Ca2ScTaO6 (Amm2)

Ca2ScTaO6 was built from Ba2BiTaO6 (Amm2; itself made from BaTiO3 by substitution) by replacing Bi by Sc, then replacing Ba by Ca.

How was it computed?
Structure relaxed by PBE in the program VASP. Relaxed separately: the machine-learned potential MACE-MPA-0.

Computing times, on virtual CPUs of a shared server
Method | k-points | One run
PBE (VASP) | 3×6×6 | 2.8 min on 1 CPU
MACE-MPA-0 | n/a | under 1 s on 1 CPU
One run is the wall time to compute the 10-atom cell from scratch, at fixed geometry with those k-points, plus any analysis of its bands, orbitals and charges, which differs between methods.

A machine-learned potential finds that this structure, once disturbed, distorts and gains at least 89 meV per atom.

What does the calculation predict?
Method | Band gap (eV) | Formation energy (eV/atom) | Volume per atom (Å³)
PBE | 2.69 | −3.081 | 13.46
MACE-MPA-0 | n/a | −3.223 | 13.53

In PBE the gap is indirect; the valence edge is mainly O p; the conduction edge is mainly Ta d.

What is known of its stability?
At 0 K, MACE-MPA-0 finds it unstable, with imaginary vibration at the zone centre (down to 69i cm⁻¹).

Where are the atoms?
Orthorhombic, Amm2 (No. 38), with a = 8.091 Å, b = 5.691 Å, c = 5.847 Å
O 4d (0, 0.237, 0.232), 4c (0.261, 0, 0.462), 4e (1/2, 0.242, 0.217)
Ca 4c (0.214, 0, 0.062)
Ta 2b (1/2, 0, 0.506)
Sc 2a (0, 0, 0.507)

Ca has 3 O at 2.37 to 2.41 Å; Sc has 6 O at 1.99 to 2.13 Å; Ta has 6 O at 1.92 to 2.18 Å.